Relaxed structures: AlGa3N4

One point defect at a time was put into AlGa3N4: N vacancy (site 3 of 4); Ga vacancy (site 2 of 3); Al vacancy. The perfect cell has 32 atoms. Its lattice was held, and the atoms relaxed.

A neutral N vacancy (site 3 of 4) in AlGa3N4 (P3m1), 32-atom cell, spin-polarized, relaxed in r2SCAN:
{"group": "P3m1", "cell": {"a": 6.327, "c": 10.278}, "sites": [["Al", "1a", 0, 0, 0.2486], ["Al", "3d", 0.5001, 0.0001, 0.2477], ["Ga", "1a", 0, 0, 0.7559], ["Ga", "1b", "1/3", "2/3", 0.0029], ["Ga", "1b", "1/3", "2/3", 0.4962], ["Ga", "3d", 0.0011, 0.5005, 0.7504], ["Ga", "3d", 0.3227, 0.1613, 0.9994], ["Ga", "3d", 0.3327, 0.1663, 0.497], ["N", "1a", 0, 0, 0.433], ["N", "1b", "1/3", "2/3", 0.1935], ["N", "1b", "1/3", "2/3", 0.6863], ["N", "3d", 0.0003, 0.5002, 0.9398], ["N", "3d", 0.332, 0.166, 0.6886], ["N", "3d", 0.3324, 0.1662, 0.1923], ["N", "3d", 0.5003, 0.0005, 0.4328]]}

A neutral N vacancy (site 3 of 4) in AlGa3N4 (P3m1), 32-atom cell, spin-polarized, relaxed in PBEsol:
{"group": "P3m1", "cell": {"a": 6.329, "c": 10.283}, "sites": [["Al", "1a", 0, 0, 0.2485], ["Al", "3d", 0.5001, 0.0002, 0.2476], ["Ga", "1a", 0, 0, 0.7568], ["Ga", "1b", "1/3", "2/3", 0.0029], ["Ga", "1b", "1/3", "2/3", 0.4962], ["Ga", "3d", 0.0012, 0.5006, 0.7504], ["Ga", "3d", 0.3223, 0.1612, 0.9991], ["Ga", "3d", 0.3326, 0.1663, 0.4973], ["N", "1a", 0, 0, 0.4332], ["N", "1b", "1/3", "2/3", 0.1933], ["N", "1b", "1/3", "2/3", 0.6862], ["N", "3d", 0.0004, 0.5002, 0.9398], ["N", "3d", 0.3319, 0.1659, 0.6888], ["N", "3d", 0.3323, 0.1661, 0.1918], ["N", "3d", 0.5003, 0.0006, 0.4331]]}

A neutral Ga vacancy (site 2 of 3) in AlGa3N4 (P3m1), 32-atom cell, spin-polarized, relaxed in r2SCAN:
{"group": "P3m1", "cell": {"a": 6.327, "c": 10.278}, "sites": [["Al", "1a", 0, 0, 0.2482], ["Al", "3d", 0.0008, 0.5004, 0.2487], ["Ga", "1b", "1/3", "2/3", 0.0038], ["Ga", "1b", "1/3", "2/3", 0.4953], ["Ga", "3d", 0.0052, 0.5026, 0.7505], ["Ga", "3d", 0.3338, 0.1669, 0.496], ["Ga", "3d", 0.34, 0.17, 0.0018], ["N", "1a", 0, 0, 0.4329], ["N", "1a", 0, 0, 0.9632], ["N", "1b", "1/3", "2/3", 0.1926], ["N", "1b", "1/3", "2/3", 0.686], ["N", "3d", 0.0012, 0.5006, 0.4309], ["N", "3d", 0.0015, 0.5008, 0.9398], ["N", "3d", 0.3343, 0.1671, 0.193], ["N", "3d", 0.3626, 0.1813, 0.6821]]}

A neutral Ga vacancy (site 2 of 3) in AlGa3N4 (P3m1), 32-atom cell, spin-polarized, relaxed in PBEsol:
{"group": "P3m1", "cell": {"a": 6.329, "c": 10.283}, "sites": [["Al", "1a", 0, 0, 0.2466], ["Al", "3d", 0.0007, 0.5004, 0.2483], ["Ga", "1b", "1/3", "2/3", 0.0035], ["Ga", "1b", "1/3", "2/3", 0.4957], ["Ga", "3d", 0.0045, 0.5023, 0.7511], ["Ga", "3d", 0.3337, 0.1668, 0.4962], ["Ga", "3d", 0.3372, 0.1686, 0.0014], ["N", "1a", 0, 0, 0.4327], ["N", "1a", 0, 0, 0.9627], ["N", "1b", "1/3", "2/3", 0.1924], ["N", "1b", "1/3", "2/3", 0.6862], ["N", "3d", 0.0012, 0.5006, 0.9401], ["N", "3d", 0.0013, 0.5006, 0.4313], ["N", "3d", 0.3348, 0.1674, 0.1934], ["N", "3d", 0.3628, 0.1814, 0.6819]]}

A neutral Al vacancy in AlGa3N4 (P3m1), 32-atom cell, spin-polarized, relaxed in r2SCAN:
{"group": "P3m1", "cell": {"a": 6.327, "c": 10.278}, "sites": [["Al", "3d", 0.3389, 0.1694, 0.2505], ["Ga", "1b", "1/3", "2/3", 0.7496], ["Ga", "1c", "2/3", "1/3", 0.0009], ["Ga", "1c", "2/3", "1/3", 0.4985], ["Ga", "3d", 0.163, 0.326, 0.4964], ["Ga", "3d", 0.1662, 0.3323, 0.0016], ["Ga", "3d", 0.3343, 0.1672, 0.7494], ["N", "1b", "1/3", "2/3", 0.4582], ["N", "1b", "1/3", "2/3", 0.9404], ["N", "1c", "2/3", "1/3", 0.1928], ["N", "1c", "2/3", "1/3", 0.6861], ["N", "3d", 0.1467, 0.2935, 0.1868], ["N", "3d", 0.1663, 0.3326, 0.6865], ["N", "3d", 0.3347, 0.1673, 0.9369], ["N", "3d", 0.3353, 0.1676, 0.4335]]}

A neutral Al vacancy in AlGa3N4 (P3m1), 32-atom cell, spin-polarized, relaxed in PBEsol:
{"group": "P3m1", "cell": {"a": 6.329, "c": 10.283}, "sites": [["Al", "3d", 0.0053, 0.5026, 0.2507], ["Ga", "1a", 0, 0, 0.7491], ["Ga", "1b", "1/3", "2/3", 0.0012], ["Ga", "1b", "1/3", "2/3", 0.4984], ["Ga", "3d", 0.0009, 0.5005, 0.7491], ["Ga", "3d", 0.3342, 0.1671, 0.0022], ["Ga", "3d", 0.3381, 0.169, 0.4958], ["N", "1a", 0, 0, 0.457], ["N", "1a", 0, 0, 0.9401], ["N", "1b", "1/3", "2/3", 0.1925], ["N", "1b", "1/3", "2/3", 0.6863], ["N", "3d", 0.0013, 0.5006, 0.9369], ["N", "3d", 0.0018, 0.5009, 0.4341], ["N", "3d", 0.3342, 0.1671, 0.6869], ["N", "3d", 0.3728, 0.1864, 0.1866]]}
